Relaxed structures: GeBi3SbTe7

One point defect at a time was put into GeBi3SbTe7: Te vacancy (site 3 of 7); Te-on-Bi antisite (site 1 of 3); Sb-on-Bi antisite (site 3 of 3). The perfect cell has 36 atoms. Its lattice was held, and the atoms relaxed.

A neutral Te vacancy (site 3 of 7) in GeBi3SbTe7 (P3m1), 36-atom cell, relaxed in rev-vdW-DF2 (VASP):
{"group": "P31m", "cell": {"a": 7.564, "c": 23.905}, "sites": [["Bi", "3c", 0, 0.3346, 0.5864], ["Bi", "3c", 0, 0.6667, 0.4122], ["Bi", "3c", 0, 0.6981, 0.157], ["Ge", "1a", 0, 0, 0.0033], ["Ge", "2b", "1/3", "2/3", 0.9971], ["Sb", "3c", 0, 0.3353, 0.8459], ["Te", "1a", 0, 0, 0.4993], ["Te", "1a", 0, 0, 0.7762], ["Te", "2b", "1/3", "2/3", 0.2248], ["Te", "2b", "1/3", "2/3", 0.5004], ["Te", "2b", "1/3", "2/3", 0.7748], ["Te", "3c", 0, 0.3297, 0.3383], ["Te", "3c", 0, 0.3367, 0.0691], ["Te", "3c", 0, 0.6638, 0.9299], ["Te", "3c", 0, 0.6664, 0.661]]}

A neutral Te-on-Bi antisite (site 1 of 3) in GeBi3SbTe7 (P3m1), 36-atom cell, relaxed in rev-vdW-DF2 (VASP):
{"group": "P31m", "cell": {"a": 7.564, "c": 23.905}, "sites": [["Bi", "1a", 0, 0, 0.4121], ["Bi", "2b", "1/3", "2/3", 0.154], ["Bi", "2b", "1/3", "2/3", 0.4132], ["Bi", "3c", 0, 0.6665, 0.5869], ["Ge", "3c", 0, 0.3363, 0.9985], ["Sb", "3c", 0, 0.6684, 0.8466], ["Te", "1a", 0, 0, 0.1523], ["Te", "1a", 0, 0, 0.6609], ["Te", "1a", 0, 0, 0.9294], ["Te", "2b", "1/3", "2/3", 0.6615], ["Te", "2b", "1/3", "2/3", 0.9304], ["Te", "3c", 0, 0.3285, 0.2277], ["Te", "3c", 0, 0.3314, 0.776], ["Te", "3c", 0, 0.332, 0.4999], ["Te", "3c", 0, 0.6628, 0.3381], ["Te", "3c", 0, 0.6669, 0.0688]]}

A neutral Sb-on-Bi antisite (site 3 of 3) in GeBi3SbTe7 (P3m1), 36-atom cell, relaxed in rev-vdW-DF2 (VASP):
{"group": "P31m", "cell": {"a": 7.564, "c": 23.905}, "sites": [["Bi", "1a", 0, 0, 0.1553], ["Bi", "2b", "1/3", "2/3", 0.1546], ["Bi", "2b", "1/3", "2/3", 0.4155], ["Bi", "3c", 0, 0.6649, 0.5872], ["Ge", "3c", 0, 0.3335, 0.997], ["Sb", "1a", 0, 0, 0.4144], ["Sb", "3c", 0, 0.6667, 0.8443], ["Te", "1a", 0, 0, 0.6612], ["Te", "1a", 0, 0, 0.9277], ["Te", "2b", "1/3", "2/3", 0.6619], ["Te", "2b", "1/3", "2/3", 0.9276], ["Te", "3c", 0, 0.3308, 0.5006], ["Te", "3c", 0, 0.3333, 0.7733], ["Te", "3c", 0, 0.3353, 0.2291], ["Te", "3c", 0, 0.6674, 0.0672], ["Te", "3c", 0, 0.6747, 0.342]]}
